MnInSn (I4mm)

MnInSn was built from MnAlSi (I4mm) by replacing Si by Sn, then replacing Al by In.

How was it computed?
Our DFT code relaxed the cell in PBEsol, with our DFT code's soft PAW datasets, plane waves to 420 eV, Gaussian smearing of 0.1 eV. That geometry also served for r2SCAN+SOC (VASP). A copy was also relaxed with the hybrid HSE06 (our DFT code).

Computing times, on virtual CPUs of a shared AMD EPYC server
Method | k-points | One run
PBEsol (our DFT code) | 11×11×11 | 57 s on 1 CPU
r2SCAN (our DFT code) | 11×11×11 | 41 s on 1 CPU
TASK (VASP) | 11×11×11 | not given
r2SCAN+SOC (VASP) | 11×11×11 | not given
HSE06 (our DFT code) | 10×10×10 | 51 s on 8 CPUs
HSE06 (VASP) | 6×6×6 | not given
RPA@PBEsol (VASP) | n/a | not given
PBEsol+DMFT (w2dynamics) | 16×16×16 | not given
One run is the wall time to compute the 3-atom cell from scratch, at fixed geometry with those k-points, plus any analysis of its bands, orbitals and charges, which differs between methods. The RPA's time for a cell covers about twenty starts of its program, on the primitive cell and several k-meshes, which count as one run. DMFT's k-points and times are for primitive cells, which can have fewer atoms, and one run covers its bands and all the iterations of its loop.

The cell's proportions changed by 47% as it relaxed. A machine-learned potential finds that this structure, once disturbed, distorts and gains at least 134 meV per atom. The formation energy's elemental references include antiferromagnetic fcc Mn. HSE06 tends to make a metal's bands too wide and its moments too large, so a GGA is often nearer to measurement. The density of states is a broadened average over interpolated bands, and can be 20% or more from the value at the Fermi level itself. Bulk MnInSn was computed with parallel spins. At its relaxed geometry under PBEsol, the lower of two antiparallel starts ends within 15 meV per magnetic atom, so the true order is left open.

What does the calculation predict?
Method | Formation energy (eV/atom) | Spin moment per atom (μB) | Volume per atom (Å³) | Density of states at E_F (states/eV per atom)
PBEsol | 0.232 | 1.15 | 20.43 | 0.66
HSE06 | 0.082 | 1.40 | 23.03 | 0.39
r2SCAN+SOC | n/a | 1.26 | n/a | 0.48

It has no band gap in PBEsol, and the states at the Fermi level are mainly Mn d and Sn p. It has none in HSE06 either. Dynamical mean-field theory (PBEsol+DMFT in w2dynamics; U = 6 eV and J = 0.76 eV on Mn d) describes the paramagnet at 600 K. Such results depend on U and J. The paramagnet is a bad metal, in which d electrons of Mn scatter too strongly to form quasiparticles, so it has no mass enhancement. It has unscreened d moments of up to 3.3 μB.

What is known of its stability?
At 0 K, PBEsol finds it unstable against strain. In PBEsol it is unstable against its elements. The RPA's numerical error is about 5 meV per atom in a crystal with a clear gap and 15 in one without (40 in a magnetic metal), or at times three times that, so it doesn't resolve smaller differences. Its formation energies count from magnetic elements whose own energies can be 0.1 to 0.2 eV per atom off. In RPA@PBEsol (VASP), at the PBEsol geometry and so with some strain energy, this crystal's formation energy from the elements is 0.123 eV/atom.

Where are the atoms?
The crystal is tetragonal (I4mm). Its primitive cell in POSCAR format:
MnInSn
1.0
0 -3.1456 0
-3.1456 0 0
1.5728 -1.5728 -6.1951
In Sn Mn
1 1 1
Direct
0.3462 0.6538 0.3077
0.6337 0.3663 0.7325
0.9885 0.0115 0.023